Computed properties of ZrWNi (Imma)

The starting structure is that of ZrW2 (Fd-3m), with half of the W replaced by Ni in one ordered arrangement.

Structure relaxed by PBE in the program VASP. Also run on that structure: PBEsol (Quantum ESPRESSO). Relaxed separately: r2SCAN (VASP).

Computing times, on virtual CPUs of a shared server
Method | k-points | One run
PBE (VASP) | 10×10×10 | not given
PBEsol (Quantum ESPRESSO) | 10×10×10 | 18 min on 16 CPUs
r2SCAN (VASP) | 10×10×10 | not given
One run is the wall time to compute the 6-atom cell from scratch, at fixed geometry with those k-points, plus any analysis of its bands, orbitals and charges, which differs between methods.

The density of states is a broadened average over interpolated bands, and can be 20% or more from the value at the Fermi level itself. The spins were started parallel.

The crystal is orthorhombic (Imma). Its primitive cell in fractional coordinates:
a, b, c = 5.224, 5.224, 5.224 Å; α, β, γ = 121.58°, 120.76°, 87.99°
Ni 0.5 0.5 0
Ni 0 0.5 0.5
Zr 0.1283 0.8783 0.25
Zr 0.8717 0.1217 0.75
W 0.5 0 0
W 0.5 0.5 0.5

Property | Method and value
Formation energy (eV/atom) | PBE gives −0.134
Spin moment per atom (μB) | PBE gives 0.08, r2SCAN gives 0.23, PBEsol gives 0.00
Volume per atom (Å³) | PBE gives 16.49
Density of states within 0.4 eV of E_F (states/eV per atom) | PBE gives 1.22, r2SCAN gives 0.97, PBEsol gives 1.23

It has no band gap in PBE, and the states at the Fermi level are mainly Ni d, W d and Zr d.